Relaxed structures: ZrTiCo2Sb2

In ZrTiCo2Sb2, every Sb atom was replaced by P, As or Bi. Each began in the structure of ZrTiCo2Sb2, and the atoms and the lattice relaxed within its symmetry.

ZrTiCo2Sb2 (P-4m2), relaxed in BLYP (our DFT code):
{"group": "P-4m2", "cell": {"a": 4.308, "c": 6.095}, "sites": [["Co", "2g", 0, 0.5, 0.742], ["Sb", "1b", 0.5, 0.5, 0], ["Sb", "1d", 0, 0, 0.5], ["Ti", "1c", 0.5, 0.5, 0.5], ["Zr", "1a", 0, 0, 0]]}

ZrTiCo2Sb2 (P-4m2), relaxed in r2SCAN+rVV10 (our DFT code):
{"group": "P-4m2", "cell": {"a": 4.206, "c": 5.95}, "sites": [["Co", "2g", 0, 0.5, 0.7422], ["Sb", "1b", 0.5, 0.5, 0], ["Sb", "1d", 0, 0, 0.5], ["Ti", "1c", 0.5, 0.5, 0.5], ["Zr", "1a", 0, 0, 0]]}

ZrTiCo2Sb2 (P-4m2), relaxed in LDA (CP2K):
{"group": "P-4m2", "cell": {"a": 4.162, "c": 5.888}, "sites": [["Co", "2g", 0, 0.5, 0.7421], ["Sb", "1b", 0.5, 0.5, 0], ["Sb", "1d", 0, 0, 0.5], ["Ti", "1c", 0.5, 0.5, 0.5], ["Zr", "1a", 0, 0, 0]]}

ZrTiCo2P2 (P-4m2), relaxed in PBEsol (VASP):
{"group": "P-4m2", "cell": {"a": 3.903, "c": 5.525}, "sites": [["Co", "2g", 0, 0.5, 0.7369], ["P", "1b", 0.5, 0.5, 0], ["P", "1d", 0, 0, 0.5], ["Ti", "1c", 0.5, 0.5, 0.5], ["Zr", "1a", 0, 0, 0]]}

ZrTiCo2P2 (P-4m2), relaxed in BLYP (our DFT code):
{"group": "P-4m2", "cell": {"a": 4.008, "c": 5.674}, "sites": [["Co", "2g", 0, 0.5, 0.736], ["P", "1b", 0.5, 0.5, 0], ["P", "1d", 0, 0, 0.5], ["Ti", "1c", 0.5, 0.5, 0.5], ["Zr", "1a", 0, 0, 0]]}

ZrTiCo2P2 (P-4m2), relaxed in r2SCAN+rVV10 (our DFT code):
{"group": "P-4m2", "cell": {"a": 3.917, "c": 5.543}, "sites": [["Co", "2g", 0, 0.5, 0.7368], ["P", "1b", 0.5, 0.5, 0], ["P", "1d", 0, 0, 0.5], ["Ti", "1c", 0.5, 0.5, 0.5], ["Zr", "1a", 0, 0, 0]]}

ZrTiCo2P2 (P-4m2), relaxed in LDA (CP2K):
{"group": "P-4m2", "cell": {"a": 3.874, "c": 5.484}, "sites": [["Co", "2g", 0, 0.5, 0.7367], ["P", "1b", 0.5, 0.5, 0], ["P", "1d", 0, 0, 0.5], ["Ti", "1c", 0.5, 0.5, 0.5], ["Zr", "1a", 0, 0, 0]]}

ZrTiCo2As2 (P-4m2), relaxed in PBEsol (VASP):
{"group": "P-4m2", "cell": {"a": 4.002, "c": 5.663}, "sites": [["As", "1b", 0.5, 0.5, 0], ["As", "1d", 0, 0, 0.5], ["Co", "2g", 0, 0.5, 0.7389], ["Ti", "1c", 0.5, 0.5, 0.5], ["Zr", "1a", 0, 0, 0]]}

ZrTiCo2As2 (P-4m2), relaxed in BLYP (our DFT code):
{"group": "P-4m2", "cell": {"a": 4.114, "c": 5.822}, "sites": [["As", "1b", 0.5, 0.5, 0], ["As", "1d", 0, 0, 0.5], ["Co", "2g", 0, 0.5, 0.7383], ["Ti", "1c", 0.5, 0.5, 0.5], ["Zr", "1a", 0, 0, 0]]}

ZrTiCo2As2 (P-4m2), relaxed in r2SCAN+rVV10 (our DFT code):
{"group": "P-4m2", "cell": {"a": 4.014, "c": 5.678}, "sites": [["As", "1b", 0.5, 0.5, 0], ["As", "1d", 0, 0, 0.5], ["Co", "2g", 0, 0.5, 0.7388], ["Ti", "1c", 0.5, 0.5, 0.5], ["Zr", "1a", 0, 0, 0]]}

ZrTiCo2As2 (P-4m2), relaxed in LDA (CP2K):
{"group": "P-4m2", "cell": {"a": 3.969, "c": 5.617}, "sites": [["As", "1b", 0.5, 0.5, 0], ["As", "1d", 0, 0, 0.5], ["Co", "2g", 0, 0.5, 0.7386], ["Ti", "1c", 0.5, 0.5, 0.5], ["Zr", "1a", 0, 0, 0]]}

ZrTiCo2Bi2 (P-4m2), relaxed in PBEsol (VASP):
{"group": "P-4m2", "cell": {"a": 4.279, "c": 6.053}, "sites": [["Bi", "1b", 0.5, 0.5, 0], ["Bi", "1d", 0, 0, 0.5], ["Co", "2g", 0, 0.5, 0.7435], ["Ti", "1c", 0.5, 0.5, 0.5], ["Zr", "1a", 0, 0, 0]]}

ZrTiCo2Bi2 (P-4m2), relaxed in BLYP (our DFT code):
{"group": "P-4m2", "cell": {"a": 4.409, "c": 6.237}, "sites": [["Bi", "1b", 0.5, 0.5, 0], ["Bi", "1d", 0, 0, 0.5], ["Co", "2g", 0, 0.5, 0.7433], ["Ti", "1c", 0.5, 0.5, 0.5], ["Zr", "1a", 0, 0, 0]]}

ZrTiCo2Bi2 (P-4m2), relaxed in r2SCAN+rVV10 (our DFT code):
{"group": "P-4m2", "cell": {"a": 4.292, "c": 6.072}, "sites": [["Bi", "1b", 0.5, 0.5, 0], ["Bi", "1d", 0, 0, 0.5], ["Co", "2g", 0, 0.5, 0.7433], ["Ti", "1c", 0.5, 0.5, 0.5], ["Zr", "1a", 0, 0, 0]]}

ZrTiCo2Bi2 (P-4m2), relaxed in LDA (CP2K):
{"group": "P-4m2", "cell": {"a": 4.247, "c": 6.008}, "sites": [["Bi", "1b", 0.5, 0.5, 0], ["Bi", "1d", 0, 0, 0.5], ["Co", "2g", 0, 0.5, 0.7433], ["Ti", "1c", 0.5, 0.5, 0.5], ["Zr", "1a", 0, 0, 0]]}

ZrTiCo2Bi2 (P-4m2), held on the lattice of ZrTiCo2Sb2, relaxed in r2SCAN (our DFT code):
{"group": "P-4m2", "cell": {"a": 4.218, "c": 5.968}, "sites": [["Bi", "1b", 0.5, 0.5, 0], ["Bi", "1d", 0, 0, 0.5], ["Co", "2g", 0, 0.5, 0.7431], ["Ti", "1c", 0.5, 0.5, 0.5], ["Zr", "1a", 0, 0, 0]]}

ZrTiCo2Bi2 (P-4m2), held on the lattice of ZrTiCo2Sb2, relaxed in PBEsol (VASP):
{"group": "P-4m2", "cell": {"a": 4.191, "c": 5.929}, "sites": [["Bi", "1b", 0.5, 0.5, 0], ["Bi", "1d", 0, 0, 0.5], ["Co", "2g", 0, 0.5, 0.7432], ["Ti", "1c", 0.5, 0.5, 0.5], ["Zr", "1a", 0, 0, 0]]}

ZrTiCo2Bi2 (P-4m2), held on the lattice of ZrTiCo2Sb2, relaxed in BLYP (our DFT code):
{"group": "P-4m2", "cell": {"a": 4.308, "c": 6.095}, "sites": [["Bi", "1b", 0.5, 0.5, 0], ["Bi", "1d", 0, 0, 0.5], ["Co", "2g", 0, 0.5, 0.743], ["Ti", "1c", 0.5, 0.5, 0.5], ["Zr", "1a", 0, 0, 0]]}

ZrTiCo2Bi2 (P-4m2), held on the lattice of ZrTiCo2Sb2, relaxed in r2SCAN+rVV10 (our DFT code):
{"group": "P-4m2", "cell": {"a": 4.206, "c": 5.95}, "sites": [["Bi", "1b", 0.5, 0.5, 0], ["Bi", "1d", 0, 0, 0.5], ["Co", "2g", 0, 0.5, 0.743], ["Ti", "1c", 0.5, 0.5, 0.5], ["Zr", "1a", 0, 0, 0]]}

ZrTiCo2Bi2 (P-4m2), held on the lattice of ZrTiCo2Sb2, relaxed in LDA (CP2K):
{"group": "P-4m2", "cell": {"a": 4.162, "c": 5.888}, "sites": [["Bi", "1b", 0.5, 0.5, 0], ["Bi", "1d", 0, 0, 0.5], ["Co", "2g", 0, 0.5, 0.7431], ["Ti", "1c", 0.5, 0.5, 0.5], ["Zr", "1a", 0, 0, 0]]}
